Relaxed structures: HfZrO4

The crystal structure of HfZrO4 was changed from C2/m to I41/a, P21/c or Cmmm. The composition was held, and the atoms and the lattice relaxed within each structure's symmetry.

HfZrO4 (C2/m), unstable to distortion according to a learned potential, relaxed in PBEsol (VASP):
{"group": "C2/m", "cell": {"a": 11.828, "b": 3.566, "c": 6.177, "beta": 100.02}, "sites": [["Hf", "4i", 0.1253, 0, 0.3757], ["O", "4i", 0.0624, 0, 0.6853], ["O", "4i", 0.0626, 0.5, 0.1897], ["O", "4i", 0.187, 0, 0.0648], ["O", "4i", 0.1881, 0.5, 0.5602], ["Zr", "4i", 0.1247, 0.5, 0.8744]]}
